Relaxed structures: RbMgCl3

One point defect at a time was put into RbMgCl3: Cl vacancy; Mg interstitial. The perfect cell has 40 atoms. Its lattice was held, and the atoms relaxed.

RbMgCl3 (Pm-3m), relaxed in r2SCAN+rVV10:
{"group": "Pm-3m", "cell": {"a": 4.972}, "sites": [["Cl", "3c", 0, 0.5, 0.5], ["Mg", "1b", 0.5, 0.5, 0.5], ["Rb", "1a", 0, 0, 0]]}

A neutral Cl vacancy in RbMgCl3 (Pm-3m), 40-atom cell, spin-polarized, relaxed in HSE06:
{"group": "P4/mmm", "cell": {"a": 10.051, "c": 10.051}, "sites": [["Cl", "1b", 0, 0, 0.5], ["Cl", "1c", 0.5, 0.5, 0], ["Cl", "1d", 0.5, 0.5, 0.5], ["Cl", "2e", 0, 0.5, 0.5], ["Cl", "2f", 0, 0.5, 0], ["Cl", "8s", 0, 0.2498, 0.2446], ["Cl", "8t", 0.25, 0.5, 0.2506], ["Mg", "2g", 0, 0, 0.2458], ["Mg", "2h", 0.5, 0.5, 0.2503], ["Mg", "4i", 0, 0.5, 0.2492], ["Rb", "4j", 0.2506, 0.2506, 0], ["Rb", "4k", 0.2494, 0.2494, 0.5]]}

A neutral Cl vacancy in RbMgCl3 (Pm-3m), 40-atom cell, spin-polarized, relaxed in PBEsol:
{"group": "P4/mmm", "cell": {"a": 9.951, "c": 9.951}, "sites": [["Cl", "1b", 0, 0, 0.5], ["Cl", "1c", 0.5, 0.5, 0], ["Cl", "1d", 0.5, 0.5, 0.5], ["Cl", "2e", 0, 0.5, 0.5], ["Cl", "2f", 0, 0.5, 0], ["Cl", "8s", 0, 0.2499, 0.2439], ["Cl", "8t", 0.2501, 0.5, 0.2508], ["Mg", "2g", 0, 0, 0.2452], ["Mg", "2h", 0.5, 0.5, 0.2505], ["Mg", "4i", 0, 0.5, 0.2493], ["Rb", "4j", 0.2517, 0.2517, 0], ["Rb", "4k", 0.2494, 0.2494, 0.5]]}

A neutral Cl vacancy in RbMgCl3 (Pm-3m), 40-atom cell, spin-polarized, relaxed in r2SCAN:
{"group": "P4/mmm", "cell": {"a": 10.011, "c": 10.011}, "sites": [["Cl", "1b", 0, 0, 0.5], ["Cl", "1c", 0.5, 0.5, 0], ["Cl", "1d", 0.5, 0.5, 0.5], ["Cl", "2e", 0, 0.5, 0.5], ["Cl", "2f", 0, 0.5, 0], ["Cl", "8s", 0, 0.2498, 0.2449], ["Cl", "8t", 0.25, 0.5, 0.2506], ["Mg", "2g", 0, 0, 0.2441], ["Mg", "2h", 0.5, 0.5, 0.2505], ["Mg", "4i", 0, 0.5, 0.2492], ["Rb", "4j", 0.2512, 0.2512, 0], ["Rb", "4k", 0.249, 0.249, 0.5]]}

A neutral Cl vacancy in RbMgCl3 (Pm-3m), 40-atom cell, spin-polarized, relaxed in r2SCAN+rVV10:
{"group": "P4/mmm", "cell": {"a": 9.944, "c": 9.944}, "sites": [["Cl", "1b", 0, 0, 0.5], ["Cl", "1c", 0.5, 0.5, 0], ["Cl", "1d", 0.5, 0.5, 0.5], ["Cl", "2e", 0, 0.5, 0.5], ["Cl", "2f", 0, 0.5, 0], ["Cl", "8s", 0, 0.2497, 0.2449], ["Cl", "8t", 0.25, 0.5, 0.2506], ["Mg", "2g", 0, 0, 0.2419], ["Mg", "2h", 0.5, 0.5, 0.2506], ["Mg", "4i", 0, 0.5, 0.2492], ["Rb", "4j", 0.2517, 0.2517, 0], ["Rb", "4k", 0.2485, 0.2485, 0.5]]}

A neutral Mg interstitial in RbMgCl3 (Pm-3m), 40-atom cell, relaxed in HSE06:
41
Lattice="10.0505 0 0 0 10.0505 0 0 0 10.0505" pbc="T T T"
Rb 5.022 5.087 0.077
Cl 2.841 0.061 2.203
Cl 7.211 0.061 2.198
Cl 10.049 2.901 2.201
Cl 10.049 7.272 2.201
Mg 2.525 2.586 2.498
Mg 7.522 2.589 2.497
Mg 2.525 7.587 2.498
Mg 7.522 7.584 2.497
Cl 5.025 2.658 2.68
Cl 2.595 5.087 2.676
Cl 7.453 5.087 2.684
Cl 5.025 7.515 2.68
Mg 10.041 0.061 3.042
Rb 5.026 0.061 4.936
Rb 0.001 5.087 4.937
Cl 2.319 2.383 5.019
Cl 7.733 2.376 5.018
Rb 5.022 5.087 5.003
Cl 2.319 7.79 5.019
Cl 7.733 7.797 5.018
Rb 0.002 0.061 6.082
Cl 5.026 2.585 7.33
Cl 2.526 5.087 7.335
Cl 7.528 5.087 7.326
Cl 5.026 7.588 7.33
Mg 2.555 2.615 7.516
Mg 7.497 2.615 7.516
Mg 2.555 7.558 7.516
Mg 7.497 7.558 7.516
Cl 2.618 0.061 7.731
Cl 7.439 0.061 7.74
Cl 0.001 2.676 7.735
Cl 0.001 7.497 7.735
Rb 0.01 0.061 9.811
Rb 5.025 0.061 9.918
Rb 0 5.087 9.919
Cl 2.675 2.733 10.01
Cl 7.374 2.741 10.01
Cl 2.675 7.44 10.01
Cl 7.374 7.432 10.01

A neutral Mg interstitial in RbMgCl3 (Pm-3m), 40-atom cell, relaxed in PBEsol:
41
Lattice="9.9513 0 0 0 9.9513 0 0 0 9.9513" pbc="T T T"
Rb 4.982 5.036 0.135
Cl 2.801 0.061 2.13
Cl 7.136 0.061 2.14
Cl 0.002 2.868 2.135
Cl 0.002 7.205 2.135
Mg 2.494 2.555 2.474
Mg 7.461 2.551 2.476
Mg 2.494 7.518 2.474
Mg 7.461 7.522 2.476
Cl 4.976 2.625 2.696
Cl 2.566 5.036 2.701
Cl 7.389 5.036 2.69
Cl 4.976 7.447 2.696
Mg 0 0.061 3.031
Rb 4.971 0.061 4.877
Rb -0.001 5.036 4.876
Cl 2.245 2.3 4.965
Cl 7.708 2.311 4.966
Rb 4.981 5.036 4.962
Cl 2.245 7.772 4.965
Cl 7.708 7.762 4.966
Rb 0 0.061 6.043
Cl 4.976 2.546 7.21
Cl 2.484 5.036 7.203
Cl 7.465 5.036 7.216
Cl 4.976 7.527 7.21
Mg 2.523 2.584 7.438
Mg 7.428 2.584 7.439
Mg 2.523 7.489 7.438
Mg 7.428 7.489 7.439
Cl 2.581 0.061 7.699
Cl 7.365 0.061 7.689
Cl 0 2.644 7.695
Cl 0 7.429 7.695
Rb 9.942 0.061 9.738
Rb 4.976 0.061 9.801
Rb 0.002 5.036 9.801
Cl 2.684 2.749 9.913
Cl 7.271 2.737 9.914
Cl 2.684 7.324 9.913
Cl 7.271 7.336 9.914

A neutral Mg interstitial in RbMgCl3 (Pm-3m), 40-atom cell, relaxed in r2SCAN:
41
Lattice="10.0111 0 0 0 10.0111 0 0 0 10.0111" pbc="T T T"
Rb 5.002 5.067 0.062
Cl 2.821 0.061 2.189
Cl 7.193 0.061 2.185
Cl 10.009 2.881 2.187
Cl 10.009 7.253 2.187
Mg 2.513 2.574 2.489
Mg 7.493 2.579 2.487
Mg 2.513 7.559 2.489
Mg 7.493 7.554 2.487
Cl 5.005 2.643 2.665
Cl 2.58 5.067 2.662
Cl 7.428 5.067 2.669
Cl 5.005 7.49 2.665
Mg 9.991 0.061 3.035
Rb 5.005 0.061 4.924
Rb 0.001 5.067 4.924
Cl 2.311 2.374 4.998
Cl 7.701 2.368 4.997
Rb 5.003 5.067 4.985
Cl 2.311 7.759 4.998
Cl 7.701 7.766 4.997
Rb 0.005 0.061 6.068
Cl 5.007 2.578 7.305
Cl 2.519 5.067 7.308
Cl 7.496 5.067 7.301
Cl 5.007 7.555 7.305
Mg 2.543 2.603 7.486
Mg 7.471 2.602 7.486
Mg 2.543 7.531 7.486
Mg 7.471 7.531 7.486
Cl 2.619 0.061 7.702
Cl 7.402 0.061 7.709
Cl 0.001 2.675 7.705
Cl 0.001 7.458 7.705
Rb 0.013 0.061 9.775
Rb 5.006 0.061 9.88
Rb 0.001 5.067 9.881
Cl 2.663 2.721 9.973
Cl 7.347 2.728 9.972
Cl 2.663 7.412 9.973
Cl 7.347 7.405 9.972

A neutral Mg interstitial in RbMgCl3 (Pm-3m), 40-atom cell, relaxed in r2SCAN+rVV10:
41
Lattice="9.9442 0 0 0 9.9442 0 0 0 9.9442" pbc="T T T"
Rb 4.972 5.033 0.06
Cl 2.8 0.061 2.158
Cl 7.142 0.061 2.159
Cl 0 2.862 2.159
Cl 0 7.204 2.159
Mg 2.495 2.556 2.472
Mg 7.448 2.556 2.471
Mg 2.495 7.51 2.472
Mg 7.448 7.509 2.471
Cl 4.972 2.623 2.66
Cl 2.563 5.033 2.66
Cl 7.382 5.033 2.66
Cl 4.972 7.442 2.66
Mg 9.941 0.061 3.024
Rb 4.971 0.061 4.894
Rb 0 5.033 4.894
Cl 2.278 2.339 4.962
Cl 7.666 2.339 4.962
Rb 4.972 5.033 4.954
Cl 2.278 7.727 4.962
Cl 7.666 7.726 4.962
Rb 0.001 0.061 6.037
Cl 4.972 2.559 7.242
Cl 2.499 5.033 7.242
Cl 7.446 5.033 7.243
Cl 4.972 7.506 7.242
Mg 2.522 2.582 7.434
Mg 7.423 2.582 7.434
Mg 2.522 7.483 7.434
Mg 7.423 7.483 7.434
Cl 2.601 0.061 7.664
Cl 7.345 0.061 7.664
Cl 0 2.661 7.664
Cl 0 7.405 7.664
Rb 0.001 0.061 9.72
Rb 4.972 0.061 9.81
Rb 0 5.033 9.81
Cl 2.654 2.715 9.906
Cl 7.29 2.715 9.906
Cl 2.654 7.35 9.906
Cl 7.29 7.351 9.906
